Relaxed structures: BaCa4Te3Se2

Biaxial strain was applied to BaCa4Te3Se2 in the (010) plane. Positive strain is tensile. Indices refer to the conventional cell of the ordered crystal (Cm). The atoms and the rest of the lattice relaxed, so that the only stress is the imposed one.

BaCa4Te3Se2 (Cm), relaxed in r2SCAN+D4:
{"group": "Cm", "cell": {"a": 14.866, "b": 4.453, "c": 10.981, "beta": 119.43}, "sites": [["Ba", "2a", 0.4903, 0.5, 0.9985], ["Ca", "2a", 0.0988, 0.5, 0.4027], ["Ca", "2a", 0.209, 0, 0.7938], ["Ca", "2a", 0.3043, 0.5, 0.1989], ["Ca", "2a", 0.3968, 0, 0.6057], ["Se", "2a", 0.2935, 0.5, 0.6876], ["Se", "2a", 0.3918, 0, 0.1084], ["Te", "2a", 0.1099, 0.5, 0.8913], ["Te", "2a", 0.2058, 0, 0.3106], ["Te", "2a", 0.4997, 0.5, 0.5026]]}

BaCa4Te3Se2 (Cm), -1.2% biaxial strain in the (010) plane, relaxed in HSE06:
{"group": "Cm", "cell": {"a": 14.743, "b": 4.507, "c": 10.886, "beta": 119.41}, "sites": [["Ba", "2a", 0.4901, 0.5, 0.9979], ["Ca", "2a", 0.0985, 0.5, 0.4021], ["Ca", "2a", 0.2095, 0, 0.795], ["Ca", "2a", 0.3043, 0.5, 0.1992], ["Ca", "2a", 0.397, 0, 0.6058], ["Se", "2a", 0.2932, 0.5, 0.6872], ["Se", "2a", 0.392, 0, 0.1077], ["Te", "2a", 0.1098, 0.5, 0.8918], ["Te", "2a", 0.2058, 0, 0.3103], ["Te", "2a", 0.4999, 0.5, 0.5029]]}

BaCa4Te3Se2 (Cm), -1.2% biaxial strain in the (010) plane, relaxed in PBEsol:
{"group": "Cm", "cell": {"a": 14.546, "b": 4.449, "c": 10.741, "beta": 119.44}, "sites": [["Ba", "2a", 0.4898, 0.5, 0.9974], ["Ca", "2a", 0.0975, 0.5, 0.4008], ["Ca", "2a", 0.2103, 0, 0.795], ["Ca", "2a", 0.3042, 0.5, 0.1999], ["Ca", "2a", 0.3971, 0, 0.6065], ["Se", "2a", 0.2926, 0.5, 0.6858], ["Se", "2a", 0.3921, 0, 0.1085], ["Te", "2a", 0.1105, 0.5, 0.8921], ["Te", "2a", 0.2058, 0, 0.3102], ["Te", "2a", 0.4999, 0.5, 0.5039]]}

BaCa4Te3Se2 (Cm), -1.2% biaxial strain in the (010) plane, relaxed in r2SCAN:
{"group": "Cm", "cell": {"a": 14.747, "b": 4.507, "c": 10.893, "beta": 119.41}, "sites": [["Ba", "2a", 0.4899, 0.5, 0.9979], ["Ca", "2a", 0.0984, 0.5, 0.402], ["Ca", "2a", 0.2095, 0, 0.7947], ["Ca", "2a", 0.3043, 0.5, 0.1994], ["Ca", "2a", 0.3971, 0, 0.6058], ["Se", "2a", 0.293, 0.5, 0.6867], ["Se", "2a", 0.3919, 0, 0.1083], ["Te", "2a", 0.1102, 0.5, 0.8917], ["Te", "2a", 0.2059, 0, 0.3105], ["Te", "2a", 0.5, 0.5, 0.5029]]}

BaCa4Te3Se2 (Cm), +1.2% biaxial strain in the (010) plane, relaxed in HSE06:
{"group": "Cm", "cell": {"a": 15.101, "b": 4.435, "c": 11.15, "beta": 119.41}, "sites": [["Ba", "2a", 0.0091, 0, 0.0005], ["Ca", "2a", 0.1037, 0.5, 0.3949], ["Ca", "2a", 0.1954, 0, 0.8023], ["Ca", "2a", 0.2922, 0.5, 0.207], ["Ca", "2a", 0.3996, 0, 0.5951], ["Se", "2a", 0.1084, 0.5, 0.8928], ["Se", "2a", 0.2056, 0, 0.3104], ["Te", "2a", 0.0006, 0, 0.4983], ["Te", "2a", 0.2942, 0.5, 0.6896], ["Te", "2a", 0.3911, 0, 0.1092]]}

BaCa4Te3Se2 (Cm), +1.2% biaxial strain in the (010) plane, relaxed in PBEsol:
{"group": "Cm", "cell": {"a": 14.899, "b": 4.375, "c": 11.002, "beta": 119.44}, "sites": [["Ba", "2a", 0.0093, 0, 0.001], ["Ca", "2a", 0.1037, 0.5, 0.3942], ["Ca", "2a", 0.1956, 0, 0.8015], ["Ca", "2a", 0.2913, 0.5, 0.2071], ["Ca", "2a", 0.4008, 0, 0.5967], ["Se", "2a", 0.1081, 0.5, 0.8918], ["Se", "2a", 0.206, 0, 0.3117], ["Te", "2a", 0.0007, 0, 0.4974], ["Te", "2a", 0.2942, 0.5, 0.6897], ["Te", "2a", 0.3903, 0, 0.1089]]}

BaCa4Te3Se2 (Cm), +1.2% biaxial strain in the (010) plane, relaxed in r2SCAN:
{"group": "Cm", "cell": {"a": 15.105, "b": 4.436, "c": 11.158, "beta": 119.41}, "sites": [["Ba", "2a", 0.4907, 0.5, 0.9994], ["Ca", "2a", 0.1002, 0.5, 0.4047], ["Ca", "2a", 0.2078, 0, 0.7927], ["Ca", "2a", 0.3045, 0.5, 0.198], ["Ca", "2a", 0.3963, 0, 0.6051], ["Se", "2a", 0.2942, 0.5, 0.689], ["Se", "2a", 0.3915, 0, 0.1079], ["Te", "2a", 0.1093, 0.5, 0.8907], ["Te", "2a", 0.2058, 0, 0.3107], ["Te", "2a", 0.4995, 0.5, 0.5018]]}

BaCa4Te3Se2 (Cm), +2.4% biaxial strain in the (010) plane, relaxed in HSE06:
{"group": "Cm", "cell": {"a": 15.28, "b": 4.403, "c": 11.282, "beta": 119.41}, "sites": [["Ba", "2a", 0.0088, 0, 0.9997], ["Ca", "2a", 0.104, 0.5, 0.3952], ["Ca", "2a", 0.1952, 0, 0.803], ["Ca", "2a", 0.293, 0.5, 0.2079], ["Ca", "2a", 0.3983, 0, 0.5932], ["Se", "2a", 0.1089, 0.5, 0.8935], ["Se", "2a", 0.2051, 0, 0.3094], ["Te", "2a", 0.0007, 0, 0.4989], ["Te", "2a", 0.2942, 0.5, 0.6895], ["Te", "2a", 0.3916, 0, 0.1098]]}

BaCa4Te3Se2 (Cm), +2.4% biaxial strain in the (010) plane, relaxed in PBEsol:
{"group": "Cm", "cell": {"a": 15.076, "b": 4.341, "c": 11.133, "beta": 119.44}, "sites": [["Ba", "2a", 0.491, 0.5, 0.9998], ["Ca", "2a", 0.1002, 0.5, 0.4047], ["Ca", "2a", 0.2078, 0, 0.7919], ["Ca", "2a", 0.3045, 0.5, 0.1978], ["Ca", "2a", 0.396, 0, 0.6054], ["Se", "2a", 0.2946, 0.5, 0.6895], ["Se", "2a", 0.3918, 0, 0.108], ["Te", "2a", 0.1092, 0.5, 0.8906], ["Te", "2a", 0.2058, 0, 0.3104], ["Te", "2a", 0.4991, 0.5, 0.5021]]}

BaCa4Te3Se2 (Cm), +2.4% biaxial strain in the (010) plane, relaxed in r2SCAN:
{"group": "Cm", "cell": {"a": 15.284, "b": 4.404, "c": 11.29, "beta": 119.41}, "sites": [["Ba", "2a", 0.009, 0, 0.9999], ["Ca", "2a", 0.104, 0.5, 0.3953], ["Ca", "2a", 0.1952, 0, 0.8027], ["Ca", "2a", 0.2931, 0.5, 0.2083], ["Ca", "2a", 0.3986, 0, 0.5936], ["Se", "2a", 0.1088, 0.5, 0.8925], ["Se", "2a", 0.2053, 0, 0.3099], ["Te", "2a", 0.0006, 0, 0.4987], ["Te", "2a", 0.2942, 0.5, 0.6892], ["Te", "2a", 0.3912, 0, 0.1098]]}

BaCa4Te3Se2 (Cm), +2.4% biaxial strain in the (010) plane, relaxed in r2SCAN+D4:
{"group": "Cm", "cell": {"a": 15.223, "b": 4.386, "c": 11.245, "beta": 119.43}, "sites": [["Ba", "2a", 0.009, 0, 0], ["Ca", "2a", 0.1039, 0.5, 0.395], ["Ca", "2a", 0.1954, 0, 0.8024], ["Ca", "2a", 0.2927, 0.5, 0.2082], ["Ca", "2a", 0.3992, 0, 0.5944], ["Se", "2a", 0.1086, 0.5, 0.8922], ["Se", "2a", 0.2053, 0, 0.3102], ["Te", "2a", 0.0007, 0, 0.4985], ["Te", "2a", 0.2942, 0.5, 0.6893], ["Te", "2a", 0.391, 0, 0.1097]]}

BaCa4Te3Se2 (Cm), +2.4% biaxial strain in the (010) plane, other dimensions held, relaxed in HSE06:
{"group": "Cm", "cell": {"a": 15.28, "b": 4.47, "c": 11.282, "beta": 119.41}, "sites": [["Ba", "2a", 0.4909, 0.5, 0], ["Ca", "2a", 0.1024, 0.5, 0.4077], ["Ca", "2a", 0.2069, 0, 0.793], ["Ca", "2a", 0.3049, 0.5, 0.1969], ["Ca", "2a", 0.3961, 0, 0.6045], ["Se", "2a", 0.2947, 0.5, 0.6905], ["Se", "2a", 0.3907, 0, 0.1056], ["Te", "2a", 0.1081, 0.5, 0.8903], ["Te", "2a", 0.2058, 0, 0.3106], ["Te", "2a", 0.4995, 0.5, 0.5009]]}

BaCa4Te3Se2 (Cm), +2.4% biaxial strain in the (010) plane, other dimensions held, relaxed in PBEsol:
{"group": "Cm", "cell": {"a": 15.076, "b": 4.411, "c": 11.133, "beta": 119.44}, "sites": [["Ba", "2a", 0.4908, 0.5, 0.9995], ["Ca", "2a", 0.1007, 0.5, 0.4053], ["Ca", "2a", 0.2077, 0, 0.7926], ["Ca", "2a", 0.3047, 0.5, 0.1977], ["Ca", "2a", 0.3961, 0, 0.6052], ["Se", "2a", 0.2943, 0.5, 0.6894], ["Se", "2a", 0.3916, 0, 0.1073], ["Te", "2a", 0.1089, 0.5, 0.8907], ["Te", "2a", 0.2059, 0, 0.3104], ["Te", "2a", 0.4993, 0.5, 0.5019]]}

BaCa4Te3Se2 (Cm), +2.4% biaxial strain in the (010) plane, other dimensions held, relaxed in r2SCAN:
{"group": "Cm", "cell": {"a": 15.284, "b": 4.471, "c": 11.29, "beta": 119.41}, "sites": [["Ba", "2a", 0.4907, 0.5, 0.9999], ["Ca", "2a", 0.1021, 0.5, 0.4072], ["Ca", "2a", 0.2069, 0, 0.7925], ["Ca", "2a", 0.3049, 0.5, 0.1972], ["Ca", "2a", 0.3961, 0, 0.6045], ["Se", "2a", 0.2945, 0.5, 0.69], ["Se", "2a", 0.3909, 0, 0.1066], ["Te", "2a", 0.1085, 0.5, 0.8902], ["Te", "2a", 0.2059, 0, 0.3109], ["Te", "2a", 0.4996, 0.5, 0.5011]]}
